Crystal record: Mg3O2S (P-3m1)

The starting structure is that of MgO (Fm-3m), with 1/3 of the O replaced by S in one ordered arrangement.

Structure relaxed by PBEsol in the program Quantum ESPRESSO. Also run on that structure: the hybrid HSE03 (VASP) and SCAN (VASP). Relaxed separately: the machine-learned potential SevenNet-l3i5.

Computing times, on virtual CPUs of a shared server
Method | k-points | One run
PBEsol (Quantum ESPRESSO) | 9×9×3 | 56 s on 1 CPU
SCAN (VASP) | 9×9×3 | not given
HSE03 (VASP) | 5×5×2 | not given
SevenNet-l3i5 | n/a | under 1 s on 1 CPU
One run is the wall time to compute the 6-atom cell from scratch, at fixed geometry with those k-points, plus any analysis of its bands, orbitals and charges, which differs between methods.

The formation energy's elemental references include the S8 molecule.

The crystal is trigonal (P-3m1). Its primitive cell in POSCAR format:
Mg3O2S
1.0
3.2163 0 0
-1.6082 2.7854 0
0 0 7.9509
O Mg S
2 3 1
Direct
0.3333 0.6667 0.1485
0.6667 0.3333 0.8515
0 0 0
0.6667 0.3333 0.2988
0.3333 0.6667 0.7012
0 0 0.5

Property | Method and value
Band gap (eV) | PBEsol gives 0.43, HSE03 gives 1.37, SCAN gives 1.10
Formation energy (eV/atom) | PBEsol gives −2.150, SevenNet-l3i5 gives −2.046
Volume per atom (Å³) | PBEsol gives 11.87, SevenNet-l3i5 gives 12.46
Bulk modulus (GPa) | SevenNet-l3i5 gives 121
Harmonic-mean electron mass (m_e) | PBEsol gives 0.283, SCAN gives 0.314

In PBEsol the gap is direct; the valence edge is mainly S p; the conduction edge is mainly Mg s and O s.

At 0 K, SevenNet-l3i5 finds no imaginary vibration in a supercell of 24 atoms.